Relaxed structures: Zr5Ni2

One point defect at a time was put into Zr5Ni2: Zr vacancy (site 2 of 3); Ni-on-Zr antisite (site 3 of 3). The perfect cell has 28 atoms. Its lattice was held, and the atoms relaxed.

Zr5Ni2 (P-1), relaxed in r2SCAN:
{"group": "P-1", "cell": {"a": 5.782, "b": 6.297, "c": 8.236, "alpha": 95.24, "beta": 110.55, "gamma": 90.0}, "sites": [["Ni", "2i", 0.067, 0.4261, 0.7845], ["Ni", "2i", 0.2826, 0.0741, 0.2155], ["Zr", "2i", 0.0858, 0.75, 0], ["Zr", "2i", 0.1319, 0.301, 0.437], ["Zr", "2i", 0.3051, 0.8012, 0.4369], ["Zr", "2i", 0.311, 0.0727, 0.8089], ["Zr", "2i", 0.4981, 0.5725, 0.809]]}

Zr5Ni2 (P-1), relaxed in PBEsol:
{"group": "P-1", "cell": {"a": 5.672, "b": 6.212, "c": 8.145, "alpha": 95.08, "beta": 110.38, "gamma": 90.0}, "sites": [["Ni", "2i", 0.0517, 0.9231, 0.7815], ["Ni", "2i", 0.2702, 0.5767, 0.2184], ["Zr", "2i", 0.1004, 0.25, 0.9999], ["Zr", "2i", 0.1022, 0.7808, 0.4404], ["Zr", "2i", 0.3138, 0.5785, 0.8106], ["Zr", "2i", 0.3382, 0.2809, 0.4404], ["Zr", "2i", 0.4969, 0.0784, 0.8106]]}

A neutral Ni-on-Zr antisite (site 3 of 3) in Zr5Ni2 (P-1), 28-atom cell, relaxed in r2SCAN:
28
Lattice="-7.7114 -2.8912 0.009 0.6067 5.7824 -6.2681 0.6067 -5.7824 -6.2681" pbc="T T T"
Ni -2.925 -1.966 -11.411
Zr -6.615 -2.308 -10.803
Ni -0.696 -0.993 -9.835
Ni -4.384 -2.399 -9.626
Zr -0.765 2.418 -8.864
Zr -0.579 -3.41 -8.769
Zr -2.687 -0.785 -8.145
Zr -6.954 -3.36 -7.789
Zr -3.686 2.195 -7.614
Zr -3.646 -3.608 -7.506
Zr -5.655 -0.497 -6.796
Ni -1.244 0.885 -6.735
Zr -5.523 -6.391 -6.634
Ni -0.969 -4.88 -6.6
Ni -5.536 -3.845 -5.721
Zr -0.888 -2.378 -5.746
Zr -0.965 3.425 -5.747
Ni -5.366 2.065 -5.604
Zr -2.939 -5.256 -4.907
Zr 0.345 0.605 -4.696
Zr -3.057 1.106 -4.606
Zr -3.976 -2.147 -4.497
Ni -1.436 -0.886 -3.664
Zr -5.975 -5.306 -3.56
Zr -5.961 0.446 -3.604
Ni -5.819 -1.974 -2.612
Zr -3.206 -0.621 -1.76
Zr 0.138 -0.611 -1.531

A neutral Ni-on-Zr antisite (site 3 of 3) in Zr5Ni2 (P-1), 28-atom cell, relaxed in PBEsol:
28
Lattice="-7.6358 -2.836 -0.0039 0.5904 5.6719 -6.1834 0.5904 -5.6719 -6.1834" pbc="T T T"
Ni -2.93 -1.882 -11.239
Zr -6.614 -2.228 -10.674
Ni -0.725 -0.977 -9.707
Ni -4.438 -2.388 -9.481
Zr -0.551 -3.353 -8.651
Zr -0.767 2.364 -8.727
Zr -2.705 -0.84 -8.075
Zr -6.867 -3.313 -7.71
Zr -3.634 2.09 -7.521
Zr -3.594 -3.591 -7.406
Zr -5.604 -0.509 -6.746
Ni -1.275 0.805 -6.62
Zr -5.473 -6.292 -6.537
Ni -0.98 -4.808 -6.534
Zr -0.876 -2.317 -5.668
Zr -0.948 3.377 -5.683
Ni -5.487 -3.747 -5.64
Ni -5.341 2.048 -5.554
Zr -2.921 -5.069 -4.809
Zr 0.345 0.626 -4.645
Zr -3.9 -2.028 -4.506
Zr -3.046 1.178 -4.489
Ni -1.432 -0.84 -3.627
Zr -5.916 0.443 -3.578
Zr -5.91 -5.204 -3.527
Ni -5.731 -1.963 -2.602
Zr -3.196 -0.666 -1.713
Zr 0.144 -0.619 -1.521
